Cubic Co3Ru from first principles

This crystal was built from Co (Fm-3m) by replacing 25% of the Co by Ru in an ordered pattern.

The geometry is from PBE (VASP, 450 eV cutoff) under symmetry constraints. Single-point runs followed with r2SCAN (VASP). Values from the machine-learned potential PET-OMat-S follow a separate relaxation.

Computing times, on virtual CPUs of a shared server
Method | k-points | One run
PBE (VASP) | 11×11×11 | 52 s on 1 CPU
r2SCAN (VASP) | 11×11×11 | 4.1 min on 1 CPU
PET-OMat-S | n/a | under 1 s on 1 CPU
One run is the wall time to compute the 4-atom cell from scratch, at fixed geometry with those k-points, plus any analysis of its bands, orbitals and charges, which differs between methods.

The plasma energy is the unscreened one, from the bands' slopes on the Fermi surface, which was sampled on a fine grid of its own, and not on the k-mesh. It is not the plasmon's energy, which is shifted by transitions between bands. Among metals that have been measured, Drude fits to optical data mostly come within 10% of such values for simple and noble metals. They are up to about 40% lower for transition metals and their compounds, and lower still for strongly correlated ones. Bulk Co3Ru was computed with parallel spins. At its relaxed geometry under PBE, the lower of two antiparallel starts ends within 15 meV per magnetic atom, so the true order is left open.

data_Co3Ru
_symmetry_space_group_name_H-M 'Pm-3m'
_symmetry_Int_Tables_number 221
_cell_length_a 3.576
_cell_length_b 3.576
_cell_length_c 3.576
_cell_angle_alpha 90
_cell_angle_beta 90
_cell_angle_gamma 90
loop_
_atom_site_label
_atom_site_fract_x
_atom_site_fract_y
_atom_site_fract_z
Ru1 0 0 0
Co1 0 0.5 0.5

Formation energy (eV/atom): PBE gives 0.163, PET-OMat-S gives 0.170
Spin moment per atom (μB): PBE gives 0.90, r2SCAN gives 1.74
Volume per atom (Å³): PBE gives 11.43, PET-OMat-S gives 11.52
Drude plasma energy (mean over directions), in eV: PBE gives 6.41

It has no band gap in PBE, and the states at the Fermi level are mainly Co d and Ru d.

At 0 K, PBE finds no imaginary vibration at the zone centre. In PBE it is unstable against its elements.